Relaxed structures: C

In pure C, one C atom in 48 (site 1 of 2) was replaced by Be, Al or Zn. All runs used one cell of 48 atoms, in which the atoms and the lattice relaxed.

Be substituting for C (site 1 of 2) in C (P63/mmc), 1 in 48, relaxed in r2SCAN+rVV10 (doubtful: the cell's symmetry or starting geometry may have kept it from a lower structure):
{"group": "R32", "cell": {"a": 8.574, "c": 20.069}, "sites": [["Be", "3b", 0, 0, 0.5], ["C", "3a", 0, 0, 0], ["C", "6c", 0, 0, 0.1667], ["C", "6c", 0, 0, 0.3337], ["C", "9d", 0, 0.3333, 0], ["C", "9d", 0, 0.5, 0], ["C", "9d", 0, 0.8333, 0], ["C", "9e", 0, 0.1838, 0.5], ["C", "9e", 0, 0.5038, 0.5], ["C", "9e", 0, 0.6677, 0.5], ["C", "18f", 0, 0.8333, 0.3335], ["C", "18f", 0, 0.5, 0.3332], ["C", "18f", 0.0042, 0.1657, 0.8333], ["C", "18f", 0.0069, 0.4995, 0.8333]]}

Be substituting for C (site 1 of 2) in C (P63/mmc), 1 in 48, relaxed in rVV10 (doubtful: the cell's symmetry or starting geometry may have kept it from a lower structure):
{"group": "R32", "cell": {"a": 8.624, "c": 20.281}, "sites": [["Be", "3b", 0, 0, 0.5], ["C", "3a", 0, 0, 0], ["C", "6c", 0, 0, 0.1667], ["C", "6c", 0, 0, 0.3336], ["C", "9d", 0, 0.3333, 0], ["C", "9d", 0, 0.5, 0], ["C", "9d", 0, 0.8333, 0], ["C", "9e", 0, 0.1836, 0.5], ["C", "9e", 0, 0.5038, 0.5], ["C", "9e", 0, 0.6677, 0.5], ["C", "18f", 0, 0.8333, 0.3335], ["C", "18f", 0, 0.5, 0.3333], ["C", "18f", 0.0042, 0.1657, 0.8333], ["C", "18f", 0.0068, 0.4995, 0.8333]]}

Al substituting for C (site 1 of 2) in C (P63/mmc), 1 in 48, spin-polarized, relaxed in r2SCAN+rVV10 (doubtful: the cell's symmetry or starting geometry may have kept it from a lower structure):
{"group": "R32", "cell": {"a": 8.635, "c": 19.99}, "sites": [["Al", "3b", 0, 0, 0.5], ["C", "3a", 0, 0, 0], ["C", "6c", 0, 0, 0.1667], ["C", "6c", 0, 0, 0.3341], ["C", "9d", 0, 0.3333, 0], ["C", "9d", 0, 0.5001, 0], ["C", "9d", 0, 0.8334, 0], ["C", "9e", 0, 0.1997, 0.5], ["C", "9e", 0, 0.5047, 0.5], ["C", "9e", 0, 0.6672, 0.5], ["C", "18f", 0, 0.8332, 0.6663], ["C", "18f", 0.0001, 0.5, 0.6668], ["C", "18f", 0.0069, 0.1649, 0.8333], ["C", "18f", 0.0133, 0.5024, "5/6"]]}

Al substituting for C (site 1 of 2) in C (P63/mmc), 1 in 48, spin-polarized, relaxed in rVV10 (doubtful: the cell's symmetry or starting geometry may have kept it from a lower structure):
{"group": "R32", "cell": {"a": 8.687, "c": 20.214}, "sites": [["Al", "3b", 0, 0, 0.5], ["C", "3a", 0, 0, 0], ["C", "6c", 0, 0, 0.1667], ["C", "6c", 0, 0, 0.3339], ["C", "9d", 0, 0.3333, 0], ["C", "9d", 0, 0.5001, 0], ["C", "9d", 0, 0.8334, 0], ["C", "9e", 0, 0.1996, 0.5], ["C", "9e", 0, 0.5048, 0.5], ["C", "9e", 0, 0.6672, 0.5], ["C", "18f", 0.0001, 0.8332, 0.6664], ["C", "18f", 0.0001, 0.5, 0.6667], ["C", "18f", 0.0068, 0.1649, 0.8333], ["C", "18f", 0.0133, 0.5024, 0.8333]]}

Zn substituting for C (site 1 of 2) in C (P63/mmc), 1 in 48, spin-polarized, relaxed in r2SCAN+rVV10 (doubtful: the cell's symmetry or starting geometry may have kept it from a lower structure):
{"group": "R32", "cell": {"a": 8.631, "c": 19.982}, "sites": [["C", "3a", 0, 0, 0], ["C", "6c", 0, 0, 0.1667], ["C", "6c", 0, 0, 0.3339], ["C", "9d", 0, 0.3333, 0], ["C", "9d", 0, 0.5, 0], ["C", "9d", 0, 0.8333, 0], ["C", "9e", 0, 0.2011, 0.5], ["C", "9e", 0, 0.5047, 0.5], ["C", "9e", 0, 0.6672, 0.5], ["C", "18f", 0, 0.8333, 0.6664], ["C", "18f", 0, 0.5, 0.6668], ["C", "18f", 0.0068, 0.165, 0.8333], ["C", "18f", 0.0128, 0.5026, 0.8333], ["Zn", "3b", 0, 0, 0.5]]}

Zn substituting for C (site 1 of 2) in C (P63/mmc), 1 in 48, spin-polarized, relaxed in rVV10 (doubtful: the cell's symmetry or starting geometry may have kept it from a lower structure):
{"group": "R32", "cell": {"a": 8.683, "c": 20.225}, "sites": [["C", "3a", 0, 0, 0], ["C", "6c", 0, 0, 0.1667], ["C", "6c", 0, 0, 0.3336], ["C", "9d", 0, 0.3333, 0], ["C", "9d", 0, 0.5001, 0], ["C", "9d", 0, 0.8333, 0], ["C", "9e", 0, 0.2016, 0.5], ["C", "9e", 0, 0.5046, 0.5], ["C", "9e", 0, 0.6669, 0.5], ["C", "18f", 0, 0.8333, 0.6665], ["C", "18f", 0, 0.5, 0.6667], ["C", "18f", 0.0066, 0.165, 0.8333], ["C", "18f", 0.0127, 0.5029, 0.8333], ["Zn", "3b", 0, 0, 0.5]]}
